Computed properties of In4Ga3P2As5 (R3m)

The starting structure is that of InAs (F-43m), with 3/7 of the In replaced by Ga and 2/7 of the As replaced by P in one ordered arrangement.

We optimised the atoms and lattice with plane-wave PBE in VASP, keeping the symmetry. For comparison we relaxed it with the machine-learned potential MACE-MPA-0.

Computing times, on virtual CPUs of a shared server
Method | k-points | One run
PBE (VASP) | 7×7×7 | 2.8 min on 16 CPUs
MACE-MPA-0 | n/a | under 1 s on 1 CPU
One run is the wall time to compute the 14-atom cell from scratch, at fixed geometry with those k-points, plus any analysis of its bands, orbitals and charges, which differs between methods.

The formation energy's elemental references include orthorhombic P.

The crystal is trigonal (R3m). Its primitive cell in fractional coordinates:
a, b, c = 4.195, 4.195, 24.224 Å; α, β, γ = 94.97°, 90°, 60°
P 0.9972 0.0056 0.0084
P 0.5705 0.859 0.2885
Ga 0.3209 0.3582 0.0372
Ga 0.8943 0.2115 0.3172
Ga 0.465 0.0699 0.6049
As 0.2866 0.4268 0.1402
As 0.8599 0.2802 0.4203
As 0.1425 0.7149 0.5724
As 0.4307 0.1387 0.708
As 0.7135 0.5731 0.8596
In 0.6062 0.7876 0.1814
In 0.1795 0.6409 0.4614
In 0.7502 0.4996 0.7494
In 0.0329 0.9342 0.9013

At 0 K, MACE-MPA-0 finds no imaginary vibration in a supercell of 56 atoms.

Formation energy (eV/atom): PBE gives −0.243, MACE-MPA-0 gives −0.250
Volume per atom (Å³): PBE gives 26.24, MACE-MPA-0 gives 26.41
Bulk modulus (GPa): MACE-MPA-0 gives 55

It has no band gap in PBE.